Relaxed structures: Ca4LuB3O10

In Ca4LuB3O10, one B atom in 6 (site 2 of 2) was replaced by Al, Si or Ge. All runs used one cell of 36 atoms, in which the atoms and the lattice relaxed.

Ca4LuB3O10 (Cm), relaxed in r2SCAN:
{"group": "Cm", "cell": {"a": 8.043, "b": 15.949, "c": 3.486, "beta": 101.05}, "sites": [["B", "2a", 0.2724, 0, 0.6278], ["B", "4b", 0.1956, 0.3065, 0.2473], ["Ca", "4b", 0.0016, 0.1116, 0.9993], ["Ca", "4b", 0.3839, 0.1828, 0.6785], ["Lu", "2a", 0.1384, 0.5, 0.3221], ["O", "2a", 0.3073, 0.5, 0.8994], ["O", "2a", 0.4471, 0, 0.7239], ["O", "4b", 0.0622, 0.3614, 0.2553], ["O", "4b", 0.1698, 0.2323, 0.0463], ["O", "4b", 0.1858, 0.0747, 0.58], ["O", "4b", 0.3556, 0.3255, 0.4434]]}

Ca4LuB3O10 (Cm), relaxed in PBEsol:
{"group": "Cm", "cell": {"a": 8.015, "b": 15.89, "c": 3.471, "beta": 100.99}, "sites": [["B", "2a", 0.2723, 0, 0.6282], ["B", "4b", 0.1955, 0.3064, 0.2472], ["Ca", "4b", 0.0014, 0.1116, 0.9998], ["Ca", "4b", 0.3835, 0.1828, 0.6777], ["Lu", "2a", 0.139, 0.5, 0.323], ["O", "2a", 0.308, 0.5, 0.8998], ["O", "2a", 0.4481, 0, 0.725], ["O", "4b", 0.0611, 0.3615, 0.2542], ["O", "4b", 0.1702, 0.2316, 0.045], ["O", "4b", 0.1852, 0.0752, 0.5799], ["O", "4b", 0.3566, 0.3255, 0.4449]]}

Ca4LuB3O10 (Cm), relaxed in r2SCAN+D3(BJ)-ATM:
{"group": "Cm", "cell": {"a": 8.025, "b": 15.909, "c": 3.475, "beta": 101.01}, "sites": [["B", "2a", 0.2727, 0, 0.628], ["B", "4b", 0.1953, 0.3066, 0.2469], ["Ca", "4b", 0.0018, 0.1115, 0.9992], ["Ca", "4b", 0.3839, 0.183, 0.6793], ["Lu", "2a", 0.1387, 0.5, 0.3229], ["O", "2a", 0.308, 0.5, 0.9], ["O", "2a", 0.4476, 0, 0.7256], ["O", "4b", 0.0617, 0.3615, 0.2561], ["O", "4b", 0.1693, 0.2324, 0.0443], ["O", "4b", 0.1859, 0.0748, 0.5794], ["O", "4b", 0.3556, 0.3256, 0.4431]]}

Al substituting for B (site 2 of 2) in Ca4LuB3O10 (Cm), 1 in 6, relaxed in r2SCAN:
36
Lattice="1.2804 -0.0317 -6.8286 -8.1797 0.1093 -0.0484 -4.1983 8.0971 -0.0082" pbc="T T T"
Ca -2.859 6.219 -6.743
O -4.167 4.021 -6.474
O -9.539 8.137 -6.501
O -6.697 7.964 -5.929
Ca -1.931 2.916 -5.758
Ca -6.426 5.446 -5.753
B -5.343 8.071 -5.605
O -4.62 6.916 -5.474
O -0.538 1.18 -5.404
O -6.33 2.88 -5.162
Al -4.76 3.433 -4.793
O -2.132 5.16 -4.818
Lu -4.342 0.128 -4.518
O -3.615 2.214 -4.338
O -8.105 6 -4.296
B -9.121 5.053 -4.228
O -5.11 4.759 -3.756
O -8.902 3.868 -3.573
Ca -7.472 1.967 -3.494
Ca -3.612 6.358 -3.366
O -5.981 0.135 -3.072
Ca -6.927 5.22 -2.435
O -7.338 8.121 -2.441
Ca -2.662 2.793 -2.346
O -1.061 1.131 -2.078
B -5.992 8.065 -2.1
O -5.393 6.868 -1.787
O -6.653 3.06 -1.474
O -2.799 5.207 -1.53
Lu -9.192 8.128 -1.131
B -9.779 4.995 -0.991
O -8.725 5.902 -0.977
O -4.46 2.26 -0.876
B -5.534 3.112 -0.707
O -9.655 3.763 -0.403
Ca -8.231 1.859 -0.109

Al substituting for B (site 2 of 2) in Ca4LuB3O10 (Cm), 1 in 6, relaxed in PBEsol:
36
Lattice="1.2747 -0.04 -6.8024 -8.1505 0.1116 -0.0495 -4.1859 8.0754 0.0006" pbc="T T T"
Ca -2.844 6.196 -6.715
O -4.146 4.015 -6.457
O -9.512 8.107 -6.468
O -6.682 7.931 -5.894
Ca -1.926 2.908 -5.735
Ca -6.403 5.457 -5.712
B -5.324 8.049 -5.576
O -4.59 6.895 -5.455
O -0.537 1.186 -5.376
O -6.313 2.859 -5.14
Al -4.741 3.43 -4.773
O -2.142 5.133 -4.794
Lu -4.335 0.133 -4.503
O -3.592 2.205 -4.313
O -8.082 5.99 -4.265
B -9.096 5.036 -4.2
O -5.118 4.769 -3.749
Ca -7.443 1.958 -3.48
O -8.871 3.848 -3.545
Ca -3.603 6.335 -3.349
O -5.965 0.133 -3.061
Ca -6.91 5.199 -2.415
O -7.321 8.103 -2.422
Ca -2.644 2.763 -2.329
O -1.046 1.124 -2.064
B -5.972 8.036 -2.082
O -5.376 6.832 -1.776
O -6.634 3.044 -1.477
O -2.799 5.191 -1.527
Lu -9.167 8.104 -1.122
B -9.747 4.975 -0.989
O -8.69 5.886 -0.96
O -4.435 2.242 -0.867
B -5.511 3.1 -0.707
O -9.627 3.734 -0.409
Ca -8.199 1.858 -0.106

Al substituting for B (site 2 of 2) in Ca4LuB3O10 (Cm), 1 in 6, relaxed in r2SCAN+D3(BJ)-ATM:
36
Lattice="1.2743 -0.0264 -6.8057 -8.1607 0.1095 -0.0521 -4.1891 8.0716 -0.0163" pbc="T T T"
Ca -2.859 6.2 -6.722
O -4.158 4.022 -6.458
O -9.527 8.117 -6.492
O -6.686 7.948 -5.926
Ca -1.925 2.906 -5.744
Ca -6.417 5.414 -5.749
B -5.335 8.045 -5.595
O -4.621 6.888 -5.453
O -0.531 1.176 -5.39
O -6.32 2.891 -5.158
Al -4.747 3.428 -4.779
O -2.134 5.145 -4.801
Lu -4.334 0.128 -4.507
O -3.607 2.206 -4.331
O -8.086 5.982 -4.295
B -9.102 5.039 -4.22
O -5.092 4.74 -3.729
O -8.884 3.856 -3.564
Ca -7.454 1.966 -3.491
Ca -3.608 6.347 -3.355
O -5.973 0.14 -3.067
Ca -6.911 5.209 -2.433
O -7.324 8.094 -2.449
Ca -2.659 2.794 -2.346
O -1.061 1.134 -2.081
B -5.981 8.044 -2.103
O -5.383 6.851 -1.777
O -6.641 3.053 -1.475
O -2.795 5.19 -1.529
Lu -9.173 8.106 -1.139
B -9.756 4.982 -0.996
O -8.702 5.888 -0.987
O -4.447 2.256 -0.881
B -5.521 3.108 -0.712
O -9.628 3.754 -0.402
Ca -8.21 1.849 -0.119

Al substituting for B (site 2 of 2) in Ca4LuB3O10 (Cm), 1 in 6, relaxed in HSE06:
36
Lattice="1.2924 -0.0416 -6.8554 -8.1866 0.105 -0.0353 -4.1974 8.1276 0.011" pbc="T T T"
Ca -2.838 6.249 -6.763
O -4.174 4.008 -6.487
O -9.527 8.153 -6.502
O -6.684 7.974 -5.912
Ca -1.928 2.934 -5.768
Ca -6.402 5.511 -5.737
B -5.331 8.107 -5.604
O -4.588 6.966 -5.49
O -0.549 1.191 -5.423
O -6.305 2.808 -5.139
Al -4.761 3.432 -4.802
O -2.115 5.178 -4.839
Lu -4.346 0.136 -4.524
O -3.601 2.232 -4.331
O -8.108 6.019 -4.283
B -9.117 5.068 -4.229
O -5.128 4.784 -3.804
O -8.9 3.883 -3.578
Ca -7.479 1.951 -3.483
Ca -3.602 6.357 -3.373
O -5.983 0.116 -3.07
Ca -6.932 5.219 -2.431
O -7.333 8.157 -2.414
Ca -2.649 2.782 -2.335
O -1.056 1.113 -2.06
B -5.989 8.083 -2.084
O -5.398 6.879 -1.801
O -6.651 3.063 -1.467
O -2.792 5.231 -1.521
Lu -9.193 8.148 -1.107
B -9.784 5.005 -0.971
O -4.467 2.266 -0.858
O -8.728 5.905 -0.942
B -5.541 3.113 -0.692
O -9.672 3.768 -0.396
Ca -8.24 1.873 -0.083

Si substituting for B (site 2 of 2) in Ca4LuB3O10 (Cm), 1 in 6, spin-polarized, relaxed in r2SCAN:
36
Lattice="1.3932 0.0765 -6.9213 -8.1043 -0.0115 0.0995 -4.0409 8.0424 -0.0383" pbc="T T T"
O -9.24 8.002 -6.587
O -4.353 3.878 -6.301
O -6.435 8.016 -5.889
Ca -1.733 3.033 -5.764
Ca -6.189 5.616 -5.774
B -1.021 0.078 -5.638
O -4.341 6.952 -5.556
O -0.374 1.276 -5.54
O -1.93 5.249 -4.999
O -5.771 2.146 -4.841
Si -4.627 3.271 -4.779
Lu -4.361 0.224 -4.485
O -3.346 2.412 -4.271
B -8.825 5.061 -4.266
O -7.869 6.06 -4.283
O -5.05 4.565 -3.932
O -8.535 3.854 -3.668
Ca -3.405 6.27 -3.479
Ca -7.401 1.8 -3.338
O -9.987 8.015 -3.009
O -3.136 0.186 -2.413
Ca -6.736 5.043 -2.399
Ca -2.673 2.802 -2.167
B -1.788 0.034 -2.137
O -1.026 1.182 -2.02
O -5.242 6.846 -2.007
O -2.578 5.141 -1.631
O -6.599 2.857 -1.461
Lu -4.953 0.031 -1.042
B -9.498 4.921 -0.869
O -8.463 5.846 -0.947
O -4.377 2.233 -0.7
B -5.442 3.187 -0.743
O -9.361 3.779 -0.103
Ca -4.032 6.192 -0.052
Ca -8.052 1.764 0.036

Si substituting for B (site 2 of 2) in Ca4LuB3O10 (Cm), 1 in 6, spin-polarized, relaxed in PBEsol:
36
Lattice="1.3883 0.0794 -6.8946 -8.076 -0.0164 0.099 -4.0221 8.0198 -0.0408" pbc="T T T"
O -9.208 7.981 -6.566
O -4.335 3.878 -6.289
O -6.414 7.991 -5.872
Ca -6.16 5.615 -5.752
Ca -1.721 3.032 -5.737
B -1.015 0.082 -5.619
O -0.368 1.284 -5.517
O -4.312 6.93 -5.539
O -1.927 5.235 -4.985
O -5.752 2.125 -4.819
Si -4.608 3.264 -4.758
Lu -4.347 0.229 -4.468
B -8.787 5.046 -4.254
O -7.832 6.051 -4.27
O -3.321 2.401 -4.249
O -5.038 4.569 -3.918
O -8.49 3.836 -3.659
Ca -3.386 6.254 -3.47
Ca -7.377 1.791 -3.323
O -9.952 7.988 -3.002
O -3.134 0.187 -2.407
Ca -6.71 5.027 -2.393
B -1.781 0.034 -2.129
Ca -2.672 2.789 -2.147
O -1.021 1.188 -2.006
O -5.214 6.82 -2.004
O -2.574 5.124 -1.634
O -6.579 2.846 -1.462
Lu -4.94 0.022 -1.04
B -9.463 4.896 -0.871
O -8.425 5.825 -0.943
O -4.359 2.216 -0.691
B -5.428 3.163 -0.732
O -9.331 3.748 -0.106
Ca -4.007 6.182 -0.057
Ca -8.024 1.755 0.038

Si substituting for B (site 2 of 2) in Ca4LuB3O10 (Cm), 1 in 6, spin-polarized, relaxed in r2SCAN+D3(BJ)-ATM:
36
Lattice="1.3741 0.061 -6.8931 -8.0827 0.0005 0.0812 -4.0421 8.0212 -0.0317" pbc="T T T"
O -9.25 7.966 -6.568
O -4.331 3.885 -6.294
O -6.448 7.991 -5.871
Ca -1.74 3.018 -5.756
Ca -6.202 5.592 -5.757
B -1.036 0.072 -5.615
O -0.388 1.267 -5.506
O -4.358 6.925 -5.525
O -1.954 5.219 -4.96
O -5.769 2.146 -4.85
Si -4.622 3.266 -4.778
Lu -4.361 0.22 -4.484
O -3.349 2.397 -4.27
O -7.871 6.034 -4.264
B -8.832 5.042 -4.24
O -5.054 4.55 -3.922
O -8.554 3.837 -3.631
Ca -3.422 6.251 -3.453
Ca -7.388 1.8 -3.341
O -9.986 8 -3.006
O -3.134 0.18 -2.425
Ca -6.734 5.026 -2.39
Ca -2.646 2.803 -2.187
B -1.792 0.026 -2.134
O -1.027 1.171 -2.012
O -5.25 6.818 -1.987
O -2.583 5.123 -1.61
O -6.582 2.845 -1.461
Lu -4.945 0.045 -1.053
O -8.448 5.849 -0.954
B -9.478 4.922 -0.872
B -5.417 3.192 -0.763
O -4.352 2.238 -0.718
O -9.328 3.783 -0.107
Ca -8.036 1.756 0.018
Ca -4.045 6.158 -0.042

Ge substituting for B (site 2 of 2) in Ca4LuB3O10 (Cm), 1 in 6, spin-polarized, relaxed in r2SCAN:
36
Lattice="1.2509 0.0473 -6.947 -8.1218 0.0412 -0.072 -4.102 8.0107 -0.0992" pbc="T T T"
Ca -2.898 6.239 -6.949
O -5.342 0.08 -6.596
O -6.599 7.889 -6.182
Ca -6.361 5.322 -6.139
Ca -1.887 2.895 -5.879
B -5.279 7.945 -5.752
O -0.49 1.125 -5.571
O -4.648 6.768 -5.418
O -6.281 3.004 -5.187
O -2.002 5.249 -5.047
Ge -4.632 3.43 -4.756
Lu -8.439 7.982 -4.726
O -7.884 5.808 -4.45
O -3.567 2.037 -4.431
B -8.98 4.948 -4.433
O -8.928 3.745 -3.784
Ca -7.512 1.849 -3.587
Ca -3.474 6.275 -3.438
O -5.959 0.061 -3.17
O -4.694 4.309 -3.245
O -7.268 8.036 -2.591
Ca -6.748 5.169 -2.467
Ca -2.742 2.934 -2.379
B -1.824 0.062 -2.145
O -1.164 1.263 -2.059
O -5.245 6.907 -1.984
O -6.645 2.695 -1.668
O -2.707 5.216 -1.537
Lu -5.003 0.107 -1.174
O -8.58 5.877 -1.146
B -5.55 3.166 -0.991
B -9.628 4.976 -1.039
O -4.437 2.334 -0.822
O -5.639 4.425 -0.439
O -9.464 3.794 -0.348
Ca -8.133 1.806 -0.145

Ge substituting for B (site 2 of 2) in Ca4LuB3O10 (Cm), 1 in 6, spin-polarized, relaxed in PBEsol:
36
Lattice="1.2433 0.0389 -6.9111 -8.0946 0.0474 -0.0754 -4.0946 7.9828 -0.0923" pbc="T T T"
Ca -2.898 6.212 -6.908
O -5.334 0.078 -6.565
O -6.593 7.849 -6.15
Ca -6.358 5.312 -6.105
Ca -1.876 2.88 -5.848
B -5.27 7.909 -5.718
O -0.488 1.12 -5.539
O -4.636 6.727 -5.386
O -6.277 3.006 -5.163
O -2.015 5.219 -5.017
Ge -4.611 3.439 -4.749
Lu -8.423 7.962 -4.701
O -3.543 2.031 -4.422
B -8.96 4.931 -4.403
O -7.865 5.797 -4.419
O -8.902 3.723 -3.755
Ca -7.484 1.844 -3.57
Ca -3.473 6.249 -3.414
O -5.948 0.062 -3.159
O -4.676 4.288 -3.204
O -3.166 0.048 -2.486
Ca -6.73 5.131 -2.454
Ca -2.737 2.912 -2.372
B -1.821 0.061 -2.136
O -1.147 1.26 -2.04
O -5.246 6.866 -1.975
O -6.626 2.688 -1.665
O -2.714 5.198 -1.523
Lu -4.991 0.11 -1.175
O -8.547 5.864 -1.149
B -5.526 3.156 -0.983
B -9.599 4.961 -1.038
O -4.412 2.321 -0.813
O -5.627 4.412 -0.411
O -9.431 3.777 -0.346
Ca -8.101 1.81 -0.143

Ge substituting for B (site 2 of 2) in Ca4LuB3O10 (Cm), 1 in 6, spin-polarized, relaxed in r2SCAN+D3(BJ)-ATM:
36
Lattice="1.2439 0.0512 -6.9241 -8.1014 0.042 -0.0763 -4.0925 7.987 -0.106" pbc="T T T"
Ca -2.901 6.228 -6.926
O -5.339 0.084 -6.578
O -6.587 7.868 -6.179
Ca -6.35 5.31 -6.133
Ca -1.881 2.896 -5.866
B -5.273 7.925 -5.741
O -0.491 1.126 -5.559
O -4.645 6.75 -5.394
O -6.268 3.005 -5.176
O -2.001 5.235 -5.03
Ge -4.619 3.431 -4.748
Lu -8.422 7.964 -4.722
O -3.554 2.038 -4.43
B -8.958 4.94 -4.422
O -7.864 5.799 -4.446
O -8.902 3.74 -3.768
Ca -7.494 1.842 -3.586
Ca -3.473 6.258 -3.425
O -5.952 0.062 -3.166
O -4.68 4.291 -3.227
O -3.163 0.041 -2.494
Ca -6.738 5.138 -2.472
Ca -2.735 2.921 -2.377
B -1.824 0.062 -2.141
O -1.154 1.258 -2.057
O -5.248 6.881 -1.977
O -6.624 2.683 -1.671
O -2.708 5.2 -1.529
Lu -4.994 0.111 -1.175
O -8.558 5.865 -1.161
B -5.533 3.157 -0.992
B -9.604 4.964 -1.046
O -4.42 2.328 -0.82
O -9.432 3.785 -0.354
O -5.63 4.412 -0.436
Ca -8.11 1.801 -0.152

Ge substituting for B (site 2 of 2) in Ca4LuB3O10 (Cm), 1 in 6, spin-polarized, relaxed in HSE06:
36
Lattice="1.2632 0.0321 -6.9738 -8.1327 0.0435 -0.0597 -4.1096 8.0367 -0.0761" pbc="T T T"
Ca -2.884 6.234 -6.97
O -9.445 8.1 -6.688
O -6.599 7.902 -6.159
Ca -6.361 5.33 -6.129
Ca -1.884 2.883 -5.883
B -5.276 7.959 -5.749
O -0.49 1.113 -5.577
O -4.636 6.781 -5.449
O -6.28 2.992 -5.19
O -1.995 5.259 -5.056
Ge -4.641 3.422 -4.753
Lu -8.445 7.996 -4.709
O -3.575 2.04 -4.425
B -8.991 4.95 -4.432
O -7.895 5.805 -4.433
O -8.95 3.741 -3.799
Ca -7.521 1.859 -3.571
Ca -3.467 6.29 -3.448
O -4.706 4.332 -3.266
O -5.96 0.059 -3.172
O -7.268 8.042 -2.557
Ca -2.743 2.949 -2.372
Ca -6.742 5.21 -2.441
B -1.818 0.06 -2.148
O -1.176 1.266 -2.048
O -5.23 6.94 -1.992
O -6.655 2.7 -1.647
O -2.697 5.236 -1.542
Lu -5.007 0.105 -1.166
O -8.59 5.887 -1.107
B -5.56 3.177 -0.979
B -9.64 4.991 -1.018
O -4.447 2.349 -0.813
O -5.649 4.435 -0.433
O -9.493 3.809 -0.331
Ca -8.147 1.815 -0.12
